Tetragonal Y3Sc2Al2N7 from first principles

Y3Sc2Al2N7 was built from Y3Sc2In2N7 (I4/mmm; itself made from ScN by substitution) by replacing In by Al.

How was it computed?
Our DFT code relaxed the cell in HSE06, with our DFT code's soft PAW datasets, plane waves to 420 eV, Gaussian smearing of 0.02 eV. A copy was also relaxed with r2SCAN (our DFT code).

Computing times, on virtual CPUs of a shared AMD EPYC server
Method | k-points | One run
HSE06 (our DFT code) | 7×7×7 | 38 s on 8 CPUs
r2SCAN (our DFT code) | 7×7×7 | 60 s on 1 CPU
r2SCAN+D3(BJ) (our DFT code) | 7×7×7 | 26 s on 1 CPU
v2-sregTM (VASP) | 7×7×7 | not given
HSE12s (our DFT code) | 5×5×5 | 65 s on 2 CPUs
One run is the wall time to compute the 14-atom cell from scratch, at fixed geometry with those k-points, plus any analysis of its bands, orbitals and charges, which differs between methods. Semilocal runs correct the energies, forces and stresses of HSE12s (our DFT code) for a coarse k-mesh, and a single run's time leaves them out.

A machine-learned potential finds that this structure, once disturbed, distorts and gains at least 64 meV per atom.

Where are the atoms?
The crystal is tetragonal (I4/mmm). Its primitive cell in POSCAR format:
Y3Sc2Al2N7
1.0
0 -3.2858 0
-3.2858 0 0
1.6429 -1.6429 -15.7795
N Sc Y Al
7 2 3 2
Direct
0.7098 0.2902 0.5804
0.1336 0.8664 0.7328
0.5711 0.4289 0.8578
0 0 0
0.4289 0.5711 0.1422
0.8664 0.1336 0.2672
0.2902 0.7098 0.4196
0.6357 0.3643 0.7286
0.3643 0.6357 0.2714
0.7901 0.2099 0.4197
0.2099 0.7901 0.5803
0.5 0.5 0
0.0709 0.9291 0.8582
0.9291 0.0709 0.1418

What is known of its stability?
At 0 K, PBEsol in our DFT code finds it unstable, with imaginary vibration at the zone centre (down to 261i cm⁻¹).

What does the calculation predict?
Property | Method and value
Band gap (eV) | HSE06 gives 1.13, r2SCAN gives 0.56
Formation energy (eV/atom) | HSE06 gives −1.514, r2SCAN gives −1.627
Volume per atom (Å³) | HSE06 gives 12.17, r2SCAN gives 12.28
Harmonic-mean electron mass (m_e) | r2SCAN gives 0.236

In HSE06 the gap is direct. PBEsol in our DFT code disagrees on the band gap, giving 0.05 eV. Local-orbital LDA in the program CP2K disagrees on the band gap, giving 0.06 eV.